Relaxed structures: W3MoO12

In W3MoO12, one W atom in 6 (site 2 of 2) was replaced by V, Nb or Ta. All runs used one cell of 32 atoms, in which the atoms and the lattice relaxed.

V substituting for W (site 2 of 2) in W3MoO12 (Pmm2), 1 in 6, relaxed in PBEsol (GPAW):
{"group": "Amm2", "cell": {"a": 10.542, "b": 10.556, "c": 7.947}, "sites": [["Mo", "2b", 0.5, 0, 0.2889], ["Mo", "2b", 0.5, 0, 0.7905], ["O", "2a", 0, 0, 0.5029], ["O", "2a", 0, 0, 0.9951], ["O", "2b", 0.5, 0, 0.0041], ["O", "2b", 0.5, 0, 0.5034], ["O", "8f", 0.1239, 0.1236, 0.7509], ["O", "8f", 0.1248, 0.1247, 0.2466], ["O", "8f", 0.2497, 0.2474, 0.4948], ["O", "8f", 0.375, 0.1253, 0.2499], ["O", "8f", 0.3758, 0.1243, 0.752], ["V", "2a", 0, 0, 0.7923], ["W", "2a", 0, 0, 0.2874], ["W", "8f", 0.2467, 0.2462, 0.7146]]}

Nb substituting for W (site 2 of 2) in W3MoO12 (Pmm2), 1 in 6, relaxed in PBEsol (GPAW):
{"group": "Amm2", "cell": {"a": 10.635, "b": 10.648, "c": 7.946}, "sites": [["Mo", "2b", 0.5, 0, 0.2907], ["Mo", "2b", 0.5, 0, 0.7887], ["Nb", "2a", 0, 0, 0.7881], ["O", "2a", 0, 0, 0.0098], ["O", "2a", 0, 0, 0.4988], ["O", "2b", 0.5, 0, 0.0028], ["O", "2b", 0.5, 0, 0.5048], ["O", "8f", 0.1268, 0.1246, 0.249], ["O", "8f", 0.129, 0.1283, 0.7487], ["O", "8f", 0.2543, 0.2493, 0.9948], ["O", "8f", 0.3766, 0.1239, 0.2522], ["O", "8f", 0.3772, 0.1249, 0.7501], ["W", "2a", 0, 0, 0.2796], ["W", "8f", 0.2507, 0.2496, 0.7143]]}

Ta substituting for W (site 2 of 2) in W3MoO12 (Pmm2), 1 in 6, relaxed in PBEsol (GPAW):
{"group": "Amm2", "cell": {"a": 10.652, "b": 10.664, "c": 7.912}, "sites": [["Mo", "2b", 0.5, 0, 0.2904], ["Mo", "2b", 0.5, 0, 0.7882], ["O", "2a", 0, 0, 0.0124], ["O", "2a", 0, 0, 0.4987], ["O", "2b", 0.5, 0, 0.0034], ["O", "2b", 0.5, 0, 0.5055], ["O", "8f", 0.1272, 0.1248, 0.2504], ["O", "8f", 0.1294, 0.1285, 0.7474], ["O", "8f", 0.2548, 0.2484, 0.9947], ["O", "8f", 0.3768, 0.1238, 0.2527], ["O", "8f", 0.3774, 0.1249, 0.75], ["Ta", "2a", 0, 0, 0.7829], ["W", "2a", 0, 0, 0.2762], ["W", "8f", 0.2511, 0.2499, 0.7154]]}
